Relaxed structures: Ge3Si3N8

Biaxial strain was applied to Ge3Si3N8 in the (0001) plane. Positive strain is tensile. Indices refer to the conventional cell of the ordered crystal (R-3m). On the cubic axes of the simpler crystal in which Si and Ge aren't told apart, (0001) is of the type {111}. The atoms and the rest of the lattice relaxed, so that the only stress is the imposed one.

Ge3Si3N8 (R-3m), relaxed in PBE (GPAW):
{"group": "R-3m", "cell": {"a": 5.691, "c": 14.02}, "sites": [["Ge", "3b", 0, 0, 0.5], ["Ge", "6c", 0, 0, 0.1237], ["N", "6c", 0, 0, 0.2608], ["N", "18h", 0.0258, 0.5129, 0.2576], ["Si", "9e", 0, 0.5, 0]]}

Ge3Si3N8 (R-3m), +0.5% biaxial strain in the (0001) plane, relaxed in PBE (GPAW):
{"group": "R-3m", "cell": {"a": 5.719, "c": 14.002}, "sites": [["Ge", "3b", 0, 0, 0.5], ["Ge", "6c", 0, 0, 0.1234], ["N", "6c", 0, 0, 0.2607], ["N", "18h", 0.0261, 0.513, 0.2577], ["Si", "9e", 0, 0.5, 0]]}

Ge3Si3N8 (R-3m), +1% biaxial strain in the (0001) plane, relaxed in PBE (GPAW):
{"group": "R-3m", "cell": {"a": 5.748, "c": 13.984}, "sites": [["Ge", "3b", 0, 0, 0.5], ["Ge", "6c", 0, 0, 0.1232], ["N", "6c", 0, 0, 0.2607], ["N", "18h", 0.0263, 0.5132, 0.2577], ["Si", "9e", 0, 0.5, 0]]}

Ge3Si3N8 (R-3m), +1.5% biaxial strain in the (0001) plane, relaxed in PBE (GPAW):
{"group": "R-3m", "cell": {"a": 5.776, "c": 13.967}, "sites": [["Ge", "3b", 0, 0, 0.5], ["Ge", "6c", 0, 0, 0.1229], ["N", "6c", 0, 0, 0.2606], ["N", "18h", 0.0266, 0.5133, 0.2578], ["Si", "9e", 0, 0.5, 0]]}

Ge3Si3N8 (R-3m), +1.5% biaxial strain in the (0001) plane, other dimensions held, relaxed in PBE (GPAW):
{"group": "R-3m", "cell": {"a": 5.776, "c": 14.026}, "sites": [["Ge", "3b", 0, 0, 0.5], ["Ge", "6c", 0, 0, 0.123], ["N", "6c", 0, 0, 0.2607], ["N", "18h", 0.0266, 0.5133, 0.2578], ["Si", "9e", 0, 0.5, 0]]}
